Computed properties of YScSb (P4/nmm)

The starting structure is a calculated one from the Materials Cloud three-dimensional crystals database, as copied in the data set Massive Atomic Diversity.

How was it computed?
r2SCAN: meta-GGA DFT (our DFT code), gave the structure
HSE06: hybrid DFT (our DFT code), at the r2SCAN geometry
PBEsol: plane-wave DFT (our DFT code), relaxed for itself
MACE-MPA-0: machine-learned potential, relaxed for itself

Computing times, on virtual CPUs of a shared AMD EPYC server
Method | k-points | One run
r2SCAN (our DFT code) | 9×9×5 | 32 s on 1 CPU
r2SCAN (VASP) | 9×9×5 | not given
PBEsol (our DFT code) | 9×9×5 | 30 s on 1 CPU
MS-PBEl (VASP) | 9×9×5 | not given
r2SCAN+SOC (our DFT code) | 9×9×5 | 89 s on 2 CPUs
HSE06 (our DFT code) | 9×9×5 | 93 s on 8 CPUs
HSE03 (our DFT code) | 9×9×5 | 34 s on 8 CPUs
MACE-MPA-0 | n/a | under 1 s on 1 CPU
One run is the wall time to compute the 6-atom cell from scratch, at fixed geometry with those k-points, plus any analysis of its bands, orbitals and charges, which differs between methods.

HSE06 tends to make a metal's bands too wide and its moments too large, so a GGA is often nearer to measurement. The density of states is a broadened average over interpolated bands, and can be 20% or more from the value at the Fermi level itself.

Where are the atoms?
Tetragonal, P4/nmm (No. 129, origin choice 1), with a = 4.342 Å, c = 8.158 Å
Sc 2a (0, 0, 0)
Y 2c (1/2, 0, 0.349)
Sb 2c (0, 1/2, 0.264)

What is known of its stability?
At 0 K, PBEsol finds no imaginary vibration at the zone centre.

What does the calculation predict?
Formation energy (eV/atom): r2SCAN gives −1.029, PBEsol gives −0.940, MACE-MPA-0 gives −0.881
Volume per atom (Å³): r2SCAN gives 25.63, PBEsol gives 24.74, MACE-MPA-0 gives 25.86
Bulk modulus (GPa): PBEsol gives 76, MACE-MPA-0 gives 71
Density of states at E_F (states/eV per atom): r2SCAN gives 0.81, HSE06 gives 0.65, PBEsol gives 0.86
Shear modulus (GPa): PBEsol gives 45, MACE-MPA-0 gives 42
Debye temperature from elasticity (K): PBEsol gives 318, MACE-MPA-0 gives 311
Highest phonon at Γ (cm⁻¹): PBEsol gives 256, MACE-MPA-0 gives 218

It has no band gap in r2SCAN, and the states at the Fermi level are mainly Sc d and Y d. It has none in HSE06 or HSE03 either.